Relaxed structures: Mg2ZnS2Se

In Mg2ZnS2Se, one Zn atom in 8 was replaced by Cu, Ga or Bi. All runs used one cell of 48 atoms, in which the atoms and the lattice relaxed.

Mg2ZnS2Se (Cmc21), relaxed in HISS:
{"group": "Cmc2_1", "cell": {"a": 11.975, "b": 6.961, "c": 6.519}, "sites": [["Mg", "8b", 0.1708, 0.1623, 0.4999], ["S", "8b", 0.1632, 0.169, 0.1241], ["Se", "4a", 0, 0.3416, 0.6389], ["Zn", "4a", 0, 0.3253, 0.0157]]}

Cu substituting for Zn in Mg2ZnS2Se (Cmc21), 1 in 8, spin-polarized, relaxed in HSE06:
48
Lattice="0 7.0201 6.5233 0 -6.9817 6.4821 12.0435 0 0" pbc="T T T"
Se 0 -2.38 2.349
Se 6.022 1.112 2.438
S 1.969 1.187 2.448
S 10.074 1.187 2.448
S 4.05 -2.328 2.477
S 7.994 -2.328 2.477
Cu 6.022 -1.213 3.122
Mg 2.063 -1.137 3.236
Mg 9.98 -1.137 3.236
Zn 0 2.274 3.153
Mg 3.949 2.386 3.253
Mg 8.094 2.386 3.253
Se 6.022 -1.032 5.517
Se 0 -4.593 5.597
Se 0 2.408 5.619
Se 6.022 5.891 5.641
S 4.069 -4.675 5.697
S 7.975 -4.675 5.697
S 1.964 -1.156 5.691
S 10.08 -1.156 5.691
S 4.039 2.359 5.706
S 8.005 2.359 5.706
S 1.975 5.838 5.713
S 10.068 5.838 5.713
Zn 6.022 -5.789 6.424
Zn 0 -2.258 6.395
Mg 3.964 -2.341 6.442
Mg 8.079 -2.341 6.442
Zn 6.022 1.296 6.385
Zn 0 4.748 6.41
Mg 2.057 -5.848 6.479
Mg 9.986 -5.848 6.479
Mg 2.056 1.156 6.507
Mg 9.988 1.156 6.507
Mg 3.956 4.657 6.556
Mg 8.088 4.657 6.556
Se 6.022 1.124 8.847
Se 0 -2.365 8.859
S 4.063 -2.288 8.904
S 7.98 -2.288 8.904
S 1.968 1.2 8.958
S 10.075 1.2 8.958
Zn 6.022 -1.206 9.652
Mg 2.066 -1.118 9.74
Mg 9.978 -1.118 9.74
Zn 0 2.302 9.653
Mg 3.967 2.379 9.756
Mg 8.077 2.379 9.756

Cu substituting for Zn in Mg2ZnS2Se (Cmc21), 1 in 8, spin-polarized, relaxed in PBEsol:
48
Lattice="0 6.9691 6.4779 0 -6.949 6.4564 11.9728 0 0" pbc="T T T"
Se 0 -2.389 2.326
Se 5.986 1.047 2.388
S 1.942 1.187 2.443
S 10.031 1.187 2.443
S 4.048 -2.292 2.487
S 7.925 -2.292 2.487
Cu 5.986 -1.261 3.075
Zn 0 2.264 3.136
Mg 2.041 -1.13 3.226
Mg 9.932 -1.13 3.226
Mg 3.945 2.353 3.225
Mg 8.027 2.353 3.225
Se 5.986 -1.027 5.471
Se 0 -4.553 5.559
Se 0 2.405 5.573
Se 5.986 5.869 5.581
S 4.058 -4.66 5.677
S 7.914 -4.66 5.677
S 1.937 -1.164 5.674
S 10.036 -1.164 5.674
S 4.037 2.331 5.679
S 7.936 2.331 5.679
S 1.95 5.788 5.684
S 10.023 5.788 5.684
Zn 5.986 1.259 6.339
Zn 5.986 -5.757 6.39
Zn 0 -2.251 6.368
Mg 3.954 -2.327 6.411
Mg 8.019 -2.327 6.411
Zn 0 4.712 6.369
Mg 2.041 -5.815 6.453
Mg 9.932 -5.815 6.453
Mg 2.042 1.148 6.469
Mg 9.93 1.148 6.469
Mg 3.942 4.631 6.52
Mg 8.031 4.631 6.52
Se 0 -2.377 8.804
Se 5.986 1.084 8.778
S 4.056 -2.285 8.867
S 7.917 -2.285 8.867
S 1.943 1.189 8.916
S 10.03 1.189 8.916
Zn 5.986 -1.215 9.599
Zn 0 2.276 9.599
Mg 2.054 -1.128 9.691
Mg 9.919 -1.128 9.691
Mg 3.948 2.356 9.697
Mg 8.025 2.356 9.697

Cu substituting for Zn in Mg2ZnS2Se (Cmc21), 1 in 8, spin-polarized, relaxed in r2SCAN:
48
Lattice="0 7.0003 6.5111 0 -6.9641 6.4722 12.0125 0 0" pbc="T T T"
Se 0 -2.382 2.34
Se 6.006 1.095 2.423
S 1.956 1.19 2.447
S 10.056 1.19 2.447
S 4.049 -2.313 2.483
S 7.963 -2.313 2.483
Cu 6.006 -1.229 3.101
Mg 2.053 -1.134 3.232
Mg 9.959 -1.134 3.232
Zn 0 2.272 3.15
Mg 3.946 2.376 3.245
Mg 8.066 2.376 3.245
Se 6.006 -1.021 5.501
Se 0 -4.573 5.581
Se 0 2.409 5.603
Se 6.006 5.881 5.621
S 4.067 -4.669 5.69
S 7.946 -4.669 5.69
S 1.95 -1.158 5.685
S 10.062 -1.158 5.685
S 4.037 2.349 5.698
S 7.975 2.349 5.698
S 1.963 5.816 5.707
S 10.049 5.816 5.707
Zn 6.006 -5.779 6.415
Zn 0 -2.254 6.388
Mg 3.958 -2.334 6.429
Mg 8.055 -2.334 6.429
Zn 6.006 1.287 6.372
Zn 0 4.732 6.401
Mg 2.048 -5.831 6.47
Mg 9.964 -5.831 6.47
Mg 2.048 1.154 6.496
Mg 9.965 1.154 6.496
Mg 3.95 4.646 6.548
Mg 8.062 4.646 6.548
Se 0 -2.367 8.839
Se 6.006 1.111 8.823
S 4.061 -2.278 8.89
S 7.952 -2.278 8.89
S 1.956 1.2 8.946
S 10.057 1.2 8.946
Zn 6.006 -1.203 9.637
Zn 0 2.297 9.639
Mg 2.058 -1.118 9.724
Mg 9.954 -1.118 9.724
Mg 3.96 2.372 9.738
Mg 8.053 2.372 9.738

Cu substituting for Zn in Mg2ZnS2Se (Cmc21), 1 in 8, spin-polarized, relaxed in HISS:
48
Lattice="0 6.9942 6.5006 0 -6.9598 6.4637 11.9904 0 0" pbc="T T T"
Se 0 -2.38 2.337
Se 5.995 1.108 2.422
S 1.955 1.183 2.442
S 10.035 1.183 2.442
S 4.032 -2.323 2.469
S 7.958 -2.323 2.469
Cu 5.995 -1.2 3.118
Zn 0 2.268 3.143
Mg 2.051 -1.134 3.228
Mg 9.939 -1.134 3.228
Mg 3.932 2.378 3.242
Mg 8.058 2.378 3.242
Se 5.995 -1.028 5.497
Se 0 -4.573 5.575
Se 0 2.404 5.595
Se 5.995 5.876 5.616
S 4.055 -4.663 5.682
S 7.936 -4.663 5.682
S 1.951 -1.156 5.676
S 10.04 -1.156 5.676
S 4.026 2.345 5.689
S 7.964 2.345 5.689
S 1.961 5.814 5.695
S 10.029 5.814 5.695
Zn 5.995 -5.77 6.405
Zn 0 -2.253 6.376
Mg 3.947 -2.336 6.425
Mg 8.043 -2.336 6.425
Zn 5.995 1.285 6.364
Zn 0 4.728 6.388
Mg 2.046 -5.829 6.46
Mg 9.944 -5.829 6.46
Mg 2.045 1.151 6.486
Mg 9.946 1.151 6.486
Mg 3.94 4.639 6.531
Mg 8.051 4.639 6.531
Se 0 -2.367 8.826
Se 5.995 1.112 8.813
S 4.049 -2.28 8.88
S 7.941 -2.28 8.88
S 1.954 1.195 8.931
S 10.036 1.195 8.931
Zn 5.995 -1.202 9.623
Zn 0 2.293 9.623
Mg 2.054 -1.117 9.71
Mg 9.936 -1.117 9.71
Mg 3.95 2.366 9.726
Mg 8.04 2.366 9.726

Ga substituting for Zn in Mg2ZnS2Se (Cmc21), 1 in 8, spin-polarized, relaxed in HSE06:
48
Lattice="0 7.0109 6.5504 0 -7.0062 6.5454 12.0824 0 0" pbc="T T T"
Se 6.041 1.258 2.337
Se 0 -2.396 2.365
S 3.947 -2.384 2.42
S 8.135 -2.384 2.42
S 1.978 1.181 2.463
S 10.105 1.181 2.463
Ga 6.041 -1.217 3.127
Zn 0 2.269 3.169
Mg 2.031 -1.14 3.277
Mg 10.052 -1.14 3.277
Mg 3.952 2.402 3.279
Mg 8.131 2.402 3.279
Se 0 -4.618 5.642
Se 0 2.39 5.642
S 4.05 -4.68 5.727
S 8.033 -4.68 5.727
S 1.975 -1.183 5.736
S 10.107 -1.183 5.736
Se 6.041 -1.115 5.722
S 4.066 2.309 5.733
S 8.017 2.309 5.733
S 1.963 5.834 5.729
S 10.12 5.834 5.729
Se 6.041 5.897 5.677
Zn 6.041 -5.752 6.411
Zn 0 -2.278 6.438
Zn 0 4.731 6.446
Mg 2.06 -5.87 6.546
Mg 10.023 -5.87 6.546
Mg 2.06 1.137 6.545
Mg 10.022 1.137 6.545
Zn 6.041 1.241 6.476
Mg 3.949 4.632 6.52
Mg 8.133 4.632 6.52
Mg 3.962 -2.371 6.573
Mg 8.12 -2.371 6.573
Se 0 -2.404 8.91
Se 6.041 1.136 8.949
S 4.052 -2.289 9.031
S 8.031 -2.289 9.031
S 1.953 1.165 9
S 10.13 1.165 9
Zn 6.041 -1.212 9.735
Zn 0 2.28 9.718
Mg 2.039 -1.136 9.821
Mg 10.043 -1.136 9.821
Mg 3.938 2.34 9.821
Mg 8.145 2.34 9.821

Ga substituting for Zn in Mg2ZnS2Se (Cmc21), 1 in 8, spin-polarized, relaxed in PBEsol:
48
Lattice="0 6.9746 6.5256 0 -6.9691 6.5198 11.9947 0 0" pbc="T T T"
Se 0 -2.409 2.335
Se 5.997 1.204 2.307
S 3.962 -2.343 2.421
S 8.033 -2.343 2.421
S 1.949 1.18 2.459
S 10.045 1.18 2.459
Ga 5.997 -1.204 3.131
Zn 0 2.258 3.154
Mg 2.009 -1.135 3.265
Mg 9.985 -1.135 3.265
Mg 3.929 2.382 3.271
Mg 8.066 2.382 3.271
Se 0 -4.573 5.603
Se 0 2.396 5.6
Se 5.997 5.888 5.637
S 4.033 -4.659 5.709
S 7.962 -4.659 5.709
S 1.948 -1.184 5.719
S 10.047 -1.184 5.719
Se 5.997 -1.093 5.68
S 4.054 2.288 5.72
S 7.941 2.288 5.72
S 1.932 5.797 5.715
S 10.063 5.797 5.715
Zn 5.997 -5.719 6.374
Zn 0 -2.266 6.412
Zn 0 4.7 6.419
Mg 2.038 -5.837 6.521
Mg 9.956 -5.837 6.521
Mg 2.04 1.134 6.521
Mg 9.955 1.134 6.521
Zn 5.997 1.232 6.459
Mg 3.926 4.612 6.49
Mg 8.069 4.612 6.49
Mg 3.935 -2.36 6.557
Mg 8.06 -2.36 6.557
Se 0 -2.411 8.856
Se 5.997 1.115 8.903
S 4.041 -2.272 9.008
S 7.954 -2.272 9.008
S 1.924 1.167 8.971
S 10.071 1.167 8.971
Zn 5.997 -1.201 9.699
Zn 0 2.267 9.684
Mg 2.019 -1.132 9.785
Mg 9.976 -1.132 9.785
Mg 3.912 2.331 9.783
Mg 8.083 2.331 9.783

Ga substituting for Zn in Mg2ZnS2Se (Cmc21), 1 in 8, spin-polarized, relaxed in r2SCAN:
48
Lattice="0 6.9936 6.5443 0 -6.9897 6.5402 12.0463 0 0" pbc="T T T"
Se 6.023 1.252 2.324
Se 0 -2.399 2.355
S 3.941 -2.376 2.418
S 8.105 -2.376 2.418
S 1.964 1.182 2.462
S 10.082 1.182 2.462
Ga 6.023 -1.211 3.128
Zn 0 2.265 3.168
Mg 2.021 -1.138 3.275
Mg 10.025 -1.138 3.275
Mg 3.942 2.395 3.279
Mg 8.104 2.395 3.279
Se 0 -4.599 5.629
Se 0 2.392 5.629
S 4.044 -4.672 5.723
S 8.002 -4.672 5.723
S 1.961 -1.184 5.733
S 10.085 -1.184 5.733
Se 6.023 -1.106 5.715
S 4.061 2.299 5.731
S 7.985 2.299 5.731
S 1.949 5.816 5.726
S 10.098 5.816 5.726
Se 6.023 5.892 5.664
Zn 6.023 -5.738 6.405
Zn 0 -2.275 6.435
Zn 0 4.716 6.443
Mg 2.05 -5.855 6.541
Mg 9.997 -5.855 6.541
Mg 2.05 1.136 6.541
Mg 9.996 1.136 6.541
Zn 6.023 1.236 6.474
Mg 3.941 4.622 6.513
Mg 8.105 4.622 6.513
Mg 3.952 -2.365 6.569
Mg 8.095 -2.365 6.569
Se 0 -2.408 8.894
Se 6.023 1.125 8.934
S 4.047 -2.28 9.027
S 7.999 -2.28 9.027
S 1.939 1.164 8.995
S 10.108 1.164 8.995
Zn 6.023 -1.208 9.729
Zn 0 2.277 9.712
Mg 2.029 -1.136 9.813
Mg 10.017 -1.136 9.813
Mg 3.929 2.33 9.813
Mg 8.118 2.33 9.813

Ga substituting for Zn in Mg2ZnS2Se (Cmc21), 1 in 8, spin-polarized, relaxed in HISS:
48
Lattice="0 6.9855 6.5262 0 -6.9809 6.5212 12.0304 0 0" pbc="T T T"
Se 6.015 1.249 2.323
Se 0 -2.394 2.351
S 3.934 -2.373 2.413
S 8.097 -2.373 2.413
S 1.963 1.179 2.456
S 10.067 1.179 2.456
Ga 6.015 -1.211 3.115
Zn 0 2.263 3.158
Mg 2.02 -1.136 3.265
Mg 10.011 -1.136 3.265
Mg 3.936 2.393 3.267
Mg 8.094 2.393 3.267
Se 0 -4.595 5.616
Se 0 2.388 5.616
S 4.038 -4.665 5.708
S 7.992 -4.665 5.708
S 1.961 -1.181 5.718
S 10.07 -1.181 5.718
Se 6.015 -1.105 5.694
S 4.053 2.298 5.714
S 7.977 2.298 5.714
S 1.949 5.81 5.711
S 10.081 5.81 5.711
Se 6.015 5.882 5.652
Zn 6.015 -5.733 6.39
Zn 0 -2.272 6.416
Zn 0 4.712 6.423
Mg 2.05 -5.848 6.522
Mg 9.981 -5.848 6.522
Mg 3.946 -2.362 6.548
Mg 8.084 -2.362 6.548
Mg 2.05 1.134 6.521
Mg 9.981 1.134 6.521
Zn 6.015 1.235 6.451
Mg 3.934 4.616 6.496
Mg 8.096 4.616 6.496
Se 0 -2.402 8.873
Se 6.015 1.126 8.91
S 4.04 -2.278 9
S 7.991 -2.278 9
S 1.939 1.163 8.97
S 10.091 1.163 8.97
Zn 6.015 -1.206 9.699
Zn 0 2.274 9.683
Mg 2.029 -1.133 9.785
Mg 10.001 -1.133 9.785
Mg 3.923 2.33 9.784
Mg 8.108 2.33 9.784

Bi substituting for Zn in Mg2ZnS2Se (Cmc21), 1 in 8, spin-polarized, relaxed in HSE06:
48
Lattice="0 7.016 6.6013 0 -7.0105 6.5953 12.1642 0 0" pbc="T T T"
Se 6.082 1.468 2.292
Se 0 -2.4 2.387
S 1.987 1.181 2.496
S 10.177 1.181 2.496
Bi 6.082 -1.296 2.686
Zn 0 2.266 3.216
Mg 3.939 2.431 3.34
Mg 8.225 2.431 3.34
Mg 1.975 -1.125 3.36
Mg 10.189 -1.125 3.36
Se 0 -4.619 5.693
Se 0 2.394 5.697
Se 6.082 5.912 5.686
S 4.054 -4.67 5.783
S 8.111 -4.67 5.783
S 1.982 -1.182 5.813
S 10.183 -1.182 5.813
S 4.095 2.292 5.781
S 8.07 2.292 5.781
S 1.955 5.853 5.767
S 10.209 5.853 5.767
Se 6.082 -1.117 5.9
Zn 6.082 -5.716 6.397
Zn 0 -2.279 6.507
Mg 3.948 4.629 6.512
Mg 8.216 4.629 6.512
Zn 0 4.742 6.511
Mg 2.063 -5.868 6.614
Mg 10.101 -5.868 6.614
Mg 2.073 1.146 6.615
Mg 10.092 1.146 6.615
Zn 6.082 1.218 6.562
Mg 4.001 -2.348 6.666
Mg 8.163 -2.348 6.666
Se 0 -2.426 8.983
S 3.689 4.501 8.956
S 8.475 4.501 8.956
S 4.059 -2.269 9.137
S 8.105 -2.269 9.137
S 1.935 1.14 9.074
S 10.229 1.14 9.074
Se 6.082 1.206 9.054
Zn 6.082 -1.179 9.774
Zn 0 2.283 9.809
Mg 2.025 -1.147 9.907
Mg 10.139 -1.147 9.907
Mg 3.913 2.285 9.935
Mg 8.251 2.285 9.935

Bi substituting for Zn in Mg2ZnS2Se (Cmc21), 1 in 8, spin-polarized, relaxed in PBEsol:
48
Lattice="0 6.9811 6.5647 0 -6.9773 6.5607 12.0817 0 0" pbc="T T T"
Se 6.041 1.439 2.274
Se 0 -2.407 2.358
S 1.957 1.182 2.491
S 10.125 1.182 2.491
Bi 6.041 -1.33 2.651
Zn 0 2.253 3.203
Mg 3.914 2.42 3.322
Mg 8.168 2.42 3.322
Mg 1.949 -1.116 3.356
Mg 10.132 -1.116 3.356
Se 0 -4.573 5.647
Se 6.041 5.908 5.645
Se 0 2.405 5.654
S 1.928 5.82 5.741
S 10.154 5.82 5.741
S 4.043 -4.653 5.766
S 8.038 -4.653 5.766
S 1.954 -1.177 5.801
S 10.128 -1.177 5.801
Se 6.041 -1.083 5.791
S 4.084 2.277 5.756
S 7.998 2.277 5.756
Zn 6.041 -5.69 6.375
Zn 0 -2.268 6.475
Zn 6.041 1.217 6.516
Mg 3.93 4.612 6.479
Mg 8.152 4.612 6.479
Zn 0 4.722 6.475
Mg 2.043 -5.836 6.581
Mg 10.038 -5.836 6.581
Mg 3.986 -2.33 6.622
Mg 8.096 -2.33 6.622
Mg 2.055 1.152 6.586
Mg 10.026 1.152 6.586
Se 0 -2.44 8.92
S 3.639 4.459 8.91
S 8.442 4.459 8.91
S 1.902 1.136 9.036
S 10.18 1.136 9.036
Se 6.041 1.18 8.977
S 4.055 -2.248 9.087
S 8.027 -2.248 9.087
Zn 6.041 -1.165 9.729
Zn 0 2.277 9.758
Mg 2.007 -1.15 9.852
Mg 10.075 -1.15 9.852
Mg 3.891 2.254 9.891
Mg 8.19 2.254 9.891

Bi substituting for Zn in Mg2ZnS2Se (Cmc21), 1 in 8, spin-polarized, relaxed in r2SCAN:
48
Lattice="0 6.9993 6.5972 0 -6.992 6.5894 12.1323 0 0" pbc="T T T"
Se 6.066 1.457 2.284
Se 0 -2.401 2.376
S 1.974 1.183 2.496
S 10.158 1.183 2.496
Bi 6.066 -1.314 2.687
Zn 0 2.262 3.217
Mg 3.934 2.425 3.338
Mg 8.198 2.425 3.338
Mg 1.963 -1.121 3.361
Mg 10.169 -1.121 3.361
Se 0 -4.597 5.677
Se 0 2.398 5.686
Se 6.066 5.91 5.671
S 4.05 -4.659 5.782
S 8.082 -4.659 5.782
S 1.968 -1.18 5.812
S 10.164 -1.18 5.812
S 4.092 2.285 5.778
S 8.04 2.285 5.778
S 1.942 5.837 5.764
S 10.191 5.837 5.764
Se 6.066 -1.1 5.895
Zn 6.066 -5.701 6.394
Zn 0 -2.274 6.502
Mg 3.942 4.622 6.506
Mg 8.191 4.622 6.506
Zn 0 4.73 6.509
Mg 2.053 -5.849 6.609
Mg 10.079 -5.849 6.609
Mg 2.065 1.149 6.612
Mg 10.068 1.149 6.612
Zn 6.066 1.22 6.561
Mg 3.993 -2.337 6.661
Mg 8.139 -2.337 6.661
S 3.663 4.48 8.945
S 8.47 4.48 8.945
Se 0 -2.43 8.966
Se 6.066 1.203 9.04
S 4.057 -2.255 9.132
S 8.075 -2.255 9.132
S 1.919 1.138 9.07
S 10.213 1.138 9.07
Zn 6.066 -1.167 9.77
Zn 0 2.282 9.801
Mg 2.014 -1.147 9.9
Mg 10.118 -1.147 9.9
Mg 3.902 2.273 9.932
Mg 8.23 2.273 9.932

Bi substituting for Zn in Mg2ZnS2Se (Cmc21), 1 in 8, spin-polarized, relaxed in HISS:
48
Lattice="0 6.9915 6.5809 0 -6.9817 6.5704 12.1179 0 0" pbc="T T T"
Se 6.059 1.446 2.282
Se 0 -2.396 2.371
S 1.974 1.181 2.49
S 10.144 1.181 2.49
Bi 6.059 -1.302 2.684
Zn 0 2.261 3.206
Mg 1.964 -1.12 3.348
Mg 10.154 -1.12 3.348
Mg 3.928 2.42 3.329
Mg 8.19 2.42 3.329
Se 0 -4.593 5.664
Se 0 2.393 5.672
S 1.941 5.832 5.749
S 10.177 5.832 5.749
Se 6.059 5.899 5.665
S 4.044 -4.652 5.764
S 8.074 -4.652 5.764
S 1.968 -1.177 5.795
S 10.15 -1.177 5.795
S 4.084 2.283 5.764
S 8.034 2.283 5.764
Se 6.059 -1.101 5.89
Zn 6.059 -5.692 6.373
Zn 0 -2.271 6.483
Zn 6.059 1.221 6.543
Mg 3.93 4.614 6.487
Mg 8.187 4.614 6.487
Zn 0 4.725 6.491
Mg 2.053 -5.842 6.589
Mg 10.065 -5.842 6.589
Mg 3.986 -2.336 6.643
Mg 8.132 -2.336 6.643
Mg 2.063 1.145 6.594
Mg 10.055 1.145 6.594
Se 0 -2.42 8.945
S 3.671 4.487 8.923
S 8.447 4.487 8.923
S 1.922 1.14 9.046
S 10.196 1.14 9.046
Se 6.059 1.202 9.021
S 4.051 -2.255 9.109
S 8.067 -2.255 9.109
Zn 6.059 -1.168 9.743
Zn 0 2.28 9.774
Mg 2.016 -1.141 9.872
Mg 10.102 -1.141 9.872
Mg 3.897 2.28 9.902
Mg 8.221 2.28 9.902
